Relaxed structures: Ba2LuRuO6

The crystal structure of Ba2LuRuO6 was changed from Fm-3m to P-1 or R-3. The composition was held, and the atoms and the lattice relaxed within each structure's symmetry.

Ba2LuRuO6 (Fm-3m), started as Fm-3m, spin-polarized, relaxed in SOGGA (VASP):
{"group": "Fm-3m", "cell": {"a": 8.213}, "sites": [["Ba", "8c", 0.25, 0.25, 0.25], ["Lu", "4a", 0, 0, 0], ["O", "24e", 0, 0, 0.2632], ["Ru", "4b", 0, 0, 0.5]]}
